FeNiP4 (P2/m)

The starting structure is that of NiAs2 (Pnnm), with half of the Ni replaced by Fe and As replaced by P in one ordered arrangement.

Method
Structure relaxed by PBEsol in a DFT program. Relaxed separately: the machine-learned potential PET-OMat-S.

Computing times, on virtual CPUs of a shared Intel Xeon (Granite Rapids) server
Method | k-points | One run
PBEsol | 8×14×7 | 98 s on 4 CPUs
PET-OMat-S | n/a | under 1 s on 1 CPU
One run is the wall time to compute the 6-atom cell from scratch, at fixed geometry with those k-points, plus any analysis of its bands, orbitals and charges, which differs between methods.

The density of states is a broadened average over interpolated bands, and can be 20% or more from the value at the Fermi level itself. The formation energy's elemental references include orthorhombic P. Bulk FeNiP4 was computed with parallel spins. At its relaxed geometry under PBEsol, the lower of two antiparallel starts ends within 15 meV per magnetic atom, so the true order is left open.

Structure
The crystal is monoclinic (P2/m). Its primitive cell in POSCAR format:
FeNiP4
1.0
4.7701 0.0004 0
0 0 2.9295
0.0088 -5.5331 0
P Fe Ni
4 1 1
Direct
0.674 0.5 0.1335
0.326 0.5 0.8665
0.8193 0 0.6259
0.1807 0 0.3741
0.5 0.5 0.5
0 0 0

Properties
Property | Method and value
Formation energy (eV/atom) | PBEsol gives −0.570, PET-OMat-S gives −0.460
Spin moment per atom (μB) | PBEsol gives 0.09
Volume per atom (Å³) | PBEsol gives 12.89, PET-OMat-S gives 13.11
Bulk modulus (GPa) | PET-OMat-S gives 152
Density of states at E_F (states/eV per atom) | PBEsol gives 0.19

It has no band gap in PBEsol, and the states at the Fermi level are mainly P p and Fe d.

Stability
At 0 K, PET-OMat-S finds no imaginary vibration in a supercell of 24 atoms.